Relaxed structures: RhPdAs

The outermost plane of Rh on both faces of a (100) film of RhPdAs was replaced by Co, Cu or Ir. The film has 12 atoms in its cell. They relaxed, at the in-plane lattice that an earlier step gave it.

A (100) film of RhPdAs, about 8 Å thick (on the ordered crystal's own axes), relaxed in PBEsol:
12
Lattice="3.8532 0 0 0 6.1332 0 0 0 18.7778" pbc="T T F"
As 1.927 4.689 6.443
Rh 0 6.099 6.49
Pd 1.927 2.32 6.986
As 0 1.478 8.369
Pd 0 3.904 8.384
Rh 1.927 6.057 8.431
Rh 0 0.076 10.347
Pd 1.927 2.23 10.394
As 1.927 4.655 10.409
Pd 0 3.813 11.792
Rh 1.927 0.035 12.288
As 0 1.444 12.335

A (100) film of RhPdAs, about 8 Å thick (on the ordered crystal's own axes), relaxed in r2SCAN:
12
Lattice="3.8532 0 0 0 6.1332 0 0 0 18.7778" pbc="T T F"
As 1.927 4.688 6.391
Rh 0 6.081 6.436
Pd 1.927 2.305 6.907
As 0 1.442 8.334
Pd 0 3.868 8.344
Rh 1.927 6.042 8.411
Rh 0 0.092 10.367
Pd 1.927 2.266 10.434
As 1.927 4.691 10.444
Pd 0 3.828 11.871
Rh 1.927 0.052 12.342
As 0 1.445 12.387

A (100) film of RhPdAs, about 8 Å thick (on the ordered crystal's own axes), with Co for the outermost Rh, spin-polarized, relaxed in PBEsol:
12
Lattice="3.8532 0 0 0 6.1332 0 0 0 18.891" pbc="T T F"
As 1.927 4.726 6.483
Co 0 5.947 6.691
Pd 1.927 2.367 7.105
As 0 1.424 8.369
Pd 0 3.884 8.519
Rh 1.927 6.04 8.482
Rh 0 0.094 10.409
Pd 1.927 2.25 10.372
As 1.927 4.71 10.522
Pd 0 3.766 11.786
Co 1.927 0.187 12.2
As 0 1.407 12.408

A (100) film of RhPdAs, about 8 Å thick (on the ordered crystal's own axes), with Co for the outermost Rh, spin-polarized, relaxed in r2SCAN (doubtful):
12
Lattice="3.8532 0 0 0 6.1332 0 0 0 18.891" pbc="T T F"
As 1.927 4.705 6.318
Co 0 5.886 6.644
Pd 1.927 2.403 7.13
As 0 1.39 8.357
Rh 1.927 5.999 8.425
Pd 0 3.871 8.638
Pd 1.927 2.262 10.253
Rh 0 0.134 10.466
As 1.927 4.744 10.534
Pd 0 3.731 11.761
Co 1.927 0.247 12.247
As 0 1.429 12.573

A (100) film of RhPdAs, about 8 Å thick (on the ordered crystal's own axes), with Cu for the outermost Rh, relaxed in PBEsol:
12
Lattice="3.8532 0 0 0 6.1332 0 0 0 18.891" pbc="T T F"
As 1.927 4.695 6.35
Cu 0 5.949 6.692
Pd 1.927 2.45 7.228
Rh 1.927 6.061 8.411
As 0 1.49 8.489
Pd 0 3.957 8.633
Pd 1.927 2.176 10.258
As 1.927 4.643 10.402
Rh 0 0.072 10.48
Pd 0 3.683 11.663
Cu 1.927 0.184 12.199
As 0 1.438 12.541

A (100) film of RhPdAs, about 8 Å thick (on the ordered crystal's own axes), with Cu for the outermost Rh, relaxed in r2SCAN:
12
Lattice="3.8532 0 0 0 6.1332 0 0 0 18.891" pbc="T T F"
As 1.927 4.709 6.294
Cu 0 5.948 6.65
Pd 1.927 2.448 7.155
Rh 1.927 6.056 8.389
As 0 1.471 8.471
Pd 0 3.938 8.63
Pd 1.927 2.196 10.26
As 1.927 4.662 10.42
Rh 0 0.077 10.502
Pd 0 3.686 11.736
Cu 1.927 0.185 12.241
As 0 1.424 12.597

A (100) film of RhPdAs, about 8 Å thick (on the ordered crystal's own axes), with Ir for the outermost Rh, relaxed in PBEsol:
12
Lattice="3.8532 0 0 0 6.1332 0 0 0 18.891" pbc="T T F"
As 1.927 4.7 6.403
Ir 0 6.113 6.569
Pd 1.927 2.303 7
As 0 1.496 8.453
Pd 0 3.89 8.454
Rh 1.927 6.052 8.485
Rh 0 0.082 10.406
Pd 1.927 2.243 10.437
As 1.927 4.638 10.438
Pd 0 3.83 11.891
Ir 1.927 0.021 12.322
As 0 1.433 12.488

A (100) film of RhPdAs, about 8 Å thick (on the ordered crystal's own axes), with Ir for the outermost Rh, relaxed in r2SCAN:
12
Lattice="3.8532 0 0 0 6.1332 0 0 0 18.891" pbc="T T F"
As 1.927 4.702 6.334
Ir 0 6.089 6.527
Pd 1.927 2.293 6.919
As 0 1.458 8.419
Pd 0 3.845 8.429
Rh 1.927 6.042 8.468
Rh 0 0.091 10.423
Pd 1.927 2.288 10.462
As 1.927 4.675 10.472
Pd 0 3.84 11.972
Ir 1.927 0.044 12.364
As 0 1.431 12.557
